Computed properties of Rb2KAsClF5 (I4mm)

Rb2KAsClF5 was modelled from Rb2KInF6 (Fm-3m) by replacing In by Al, then replacing Al by As, then replacing 16.7% of the F by Cl in an ordered pattern.

r2SCAN: meta-GGA DFT (VASP), gave the structure
HSE06@PBE: hybrid DFT (GPAW), at the r2SCAN geometry
PBEsol: plane-wave DFT (GPAW), relaxed for itself

Computing times, on virtual CPUs of a shared Intel Xeon server
Method | k-points | One run
r2SCAN (VASP) | 5×5×5 | not given
r2SCAN (GPAW) | 5×5×5 | 9.2 min on 4 CPUs
PBEsol (GPAW) | 5×5×5 | 3.3 min on 2 CPUs
SCAN (VASP) | 5×5×5 | not given
HSE06@PBE (GPAW) | 3×3×3 | 2.3 min on 4 CPUs
One run is the wall time to compute the 10-atom cell from scratch, at fixed geometry with those k-points, plus any analysis of its bands, orbitals and charges, which differs between methods.

The cell's proportions changed by 34% as it relaxed. A review of the runs doubts the formation energy from PBEsol+D3(BJ) (VASP), as the result may owe much to the strain of another method's geometry.

Property | r2SCAN | HSE06@PBE | PBEsol
Band gap (eV) | 4.86 | 5.44 | 4.27
Formation energy (eV/atom) | −2.550 | n/a | −2.368
Volume per atom (Å³) | 25.67 | n/a | 24.00
Harmonic-mean electron mass (m_e) | 1.718 | n/a | 1.956
Harmonic-mean hole mass (m_e) | 2.99 | n/a | 3.17

In r2SCAN the gap is indirect; the valence edge is mainly F p and Cl p. Local-orbital PBEsol+D3(BJ) in the program SIESTA has no result, as it relaxes the crystal to another structure. The machine-learned potential SevenNet-l3i5+D3(BJ) has no result, as it relaxes the crystal to another structure.

The crystal is tetragonal (I4mm). Its primitive cell in POSCAR format:
Rb2KAsClF5
1.0
4.4692 3.1602 3.1602
4.4692 4.5442 -4.5442
0 7.7044 -1.384
Cl F K Rb As
1 5 1 2 1
Direct
0.7525 0.2475 0.2475
0.2659 0.1731 0.7341
0.167 0.833 0.833
0.2659 0.7341 0.1731
0.8269 0.1731 0.7341
0.8269 0.7341 0.1731
0.5037 0.4963 0.4963
0.6832 0.8168 0.8168
0.1832 0.3168 0.3168
0.0247 0.9753 0.9753